Relaxed structures: ZnSnO3

Films of ZnSnO3 with (0001) faces were cut to different thicknesses. Each has the bulk's composition, and bare surfaces. The in-plane lattice was held at the bulk's, and all atoms relaxed.

The (0001) surface of ZnSnO3 (R-3), 4.7 Å film, relaxed in r2SCAN (VASP):
10
Lattice="5.3102 0 0 -2.6551 4.5987 0 0 0 16.7965" pbc="T T F"
Zn 0 3.066 6.956
O 1.719 0.089 7.261
O 4.374 1.444 7.261
O 1.872 3.066 7.261
Sn 0 0 8.398
Sn 2.655 1.533 8.398
O 3.591 0.089 9.536
O 0.936 1.444 9.536
O 3.438 3.066 9.536
Zn 0 3.066 9.84

The (0001) surface of ZnSnO3 (R-3), 4.7 Å film, relaxed in PBEsol (VASP):
10
Lattice="5.3152 0 0 -2.6576 4.6031 0 0 0 16.7965" pbc="T T F"
Zn 0 3.069 6.999
O 1.719 0.092 7.249
O 4.376 1.443 7.249
O 1.877 3.069 7.249
Sn 0 0 8.398
Sn 2.658 1.534 8.398
O 3.596 0.092 9.547
O 0.939 1.443 9.547
O 3.438 3.069 9.547
Zn 0 3.069 9.798

The (0001) surface of ZnSnO3 (R-3), 9.4 Å film, relaxed in r2SCAN (VASP):
20
Lattice="5.3102 0 0 -2.6551 4.5987 0 0 0 21.4776" pbc="T T F"
Zn 0 3.066 7.047
O 1.772 0.127 7.234
O 4.314 1.471 7.234
O 1.879 3 7.234
Sn 0 0 8.2
Sn 2.655 1.533 8.498
O 3.67 0.041 9.518
O 0.856 1.4 9.518
O 3.439 3.158 9.518
Zn 0 3.066 10.302
Zn 0 0 11.176
O -0.856 1.666 11.96
O 1.64 3.025 11.96
O -0.784 4.507 11.96
Sn 2.655 1.533 12.98
Sn 0 3.066 13.277
O 3.431 0.066 14.243
O 0.996 1.595 14.243
O 3.538 2.939 14.243
Zn 0 0 14.43

The (0001) surface of ZnSnO3 (R-3), 9.4 Å film, relaxed in PBEsol (VASP):
20
Lattice="5.3152 0 0 -2.6576 4.6031 0 0 0 21.4776" pbc="T T F"
Zn 0 3.069 7.105
O 1.778 0.131 7.231
O 4.313 1.474 7.231
O 1.882 2.998 7.231
Sn 0 0 8.198
Sn 2.658 1.534 8.51
O 3.677 0.038 9.531
O 0.852 1.4 9.531
O 3.444 3.165 9.531
Zn 0 3.069 10.308
Zn 0 0 11.169
O -0.852 1.668 11.947
O 1.639 3.031 11.947
O -0.787 4.507 11.947
Sn 2.658 1.534 12.968
Sn 0 3.069 13.279
O 3.433 0.071 14.246
O 1.002 1.594 14.246
O 3.537 2.938 14.246
Zn 0 0 14.372

The (0001) surface of ZnSnO3 (R-3), 14.0 Å film, relaxed in r2SCAN (VASP):
30
Lattice="5.3102 0 0 -2.6551 4.5987 0 0 0 26.1588" pbc="T T F"
Zn 0 3.066 7.033
O 1.768 0.124 7.228
O 4.318 1.469 7.228
O 1.879 3.005 7.228
Sn 0 0 8.206
Sn 2.655 1.533 8.48
O 3.668 0.05 9.516
O 0.864 1.398 9.516
O 3.433 3.151 9.516
Zn 0 3.066 10.31
Zn 0 0 11.188
O -0.821 1.692 11.937
O 1.6 3.041 11.937
O -0.779 4.464 11.937
Sn 2.655 1.533 12.82
Sn 0 3.066 13.338
O 3.434 0.135 14.221
O 1.055 1.558 14.221
O 3.477 2.906 14.221
Zn 0 0 14.971
Zn 2.655 1.533 15.848
O -0.778 1.447 16.642
O 1.791 3.201 16.642
O -1.012 4.549 16.642
Sn 0 3.066 17.679
Sn 0 0 17.953
O 0.777 1.593 18.931
O -1.663 3.13 18.931
O 0.887 4.474 18.931
Zn 2.655 1.533 19.125

The (0001) surface of ZnSnO3 (R-3), 14.0 Å film, relaxed in PBEsol (VASP):
30
Lattice="5.3152 0 0 -2.6576 4.6031 0 0 0 26.1588" pbc="T T F"
Zn 0 3.069 7.106
O 1.773 0.128 7.234
O 4.318 1.472 7.234
O 1.882 3.003 7.234
Sn 0 0 8.215
Sn 2.658 1.534 8.501
O 3.674 0.047 9.54
O 0.861 1.398 9.54
O 3.438 3.158 9.54
Zn 0 3.069 10.322
Zn 0 0 11.195
O -0.815 1.696 11.933
O 1.597 3.049 11.933
O -0.781 4.461 11.933
Sn 2.658 1.534 12.809
Sn 0 3.069 13.35
O 3.439 0.142 14.226
O 1.061 1.554 14.226
O 3.473 2.907 14.226
Zn 0 0 14.964
Zn 2.658 1.534 15.837
O -0.78 1.445 16.619
O 1.796 3.205 16.619
O -1.016 4.556 16.619
Sn 0 3.069 17.657
Sn 0 0 17.944
O 0.776 1.6 18.924
O -1.66 3.131 18.924
O 0.884 4.475 18.924
Zn 2.658 1.534 19.052

The (0001) surface of ZnSnO3 (R-3), 18.7 Å film, relaxed in r2SCAN (VASP):
40
Lattice="5.3102 0 0 -2.6551 4.5987 0 0 0 30.8399" pbc="T T F"
Zn 0 3.066 7.03
O 1.768 0.124 7.219
O 4.319 1.469 7.219
O 1.879 3.006 7.219
Sn 0 0 8.197
Sn 2.655 1.533 8.47
O 3.667 0.05 9.506
O 0.864 1.398 9.506
O 3.433 3.151 9.506
Zn 0 3.066 10.29
Zn 0 0 11.186
O -0.825 1.691 11.927
O 1.604 3.038 11.927
O -0.778 4.468 11.927
Sn 2.655 1.533 12.824
Sn 0 3.066 13.317
O 3.428 0.129 14.219
O 1.052 1.565 14.219
O 3.485 2.905 14.219
Zn 0 0 14.983
Zn 2.655 1.533 15.857
O -0.773 1.404 16.621
O 1.826 3.227 16.621
O -1.052 4.566 16.621
Sn 0 3.066 17.523
Sn 0 0 18.016
O 0.778 1.663 18.913
O -1.604 3.093 18.913
O 0.825 4.441 18.913
Zn 2.655 1.533 19.654
Zn 0 3.066 20.55
O 1.791 0.135 21.334
O 4.298 1.483 21.334
O 1.877 2.98 21.334
Sn 0 0 22.37
Sn 2.655 1.533 22.643
O 3.647 0.064 23.621
O 0.887 1.409 23.621
O 3.431 3.126 23.621
Zn 0 3.066 23.81

The (0001) surface of ZnSnO3 (R-3), 18.7 Å film, relaxed in PBEsol (VASP):
40
Lattice="5.3152 0 0 -2.6576 4.6031 0 0 0 30.8399" pbc="T T F"
Zn 0 3.069 7.1
O 1.774 0.128 7.229
O 4.317 1.472 7.229
O 1.882 3.003 7.229
Sn 0 0 8.209
Sn 2.658 1.534 8.497
O 3.674 0.046 9.534
O 0.861 1.398 9.534
O 3.438 3.159 9.534
Zn 0 3.069 10.313
Zn 0 0 11.192
O -0.819 1.694 11.929
O 1.6 3.046 11.929
O -0.781 4.466 11.929
Sn 2.658 1.534 12.82
Sn 0 3.069 13.335
O 3.433 0.135 14.232
O 1.059 1.563 14.232
O 3.482 2.905 14.232
Zn 0 0 14.984
Zn 2.658 1.534 15.856
O -0.775 1.399 16.608
O 1.834 3.233 16.608
O -1.059 4.575 16.608
Sn 0 3.069 17.505
Sn 0 0 18.02
O 0.781 1.672 18.911
O -1.6 3.091 18.911
O 0.819 4.443 18.911
Zn 2.658 1.534 19.648
Zn 0 3.069 20.527
O 1.797 0.136 21.305
O 4.299 1.488 21.305
O 1.877 2.979 21.305
Sn 0 0 22.343
Sn 2.658 1.534 22.631
O 3.656 0.063 23.611
O 0.884 1.406 23.611
O 3.433 3.135 23.611
Zn 0 3.069 23.74
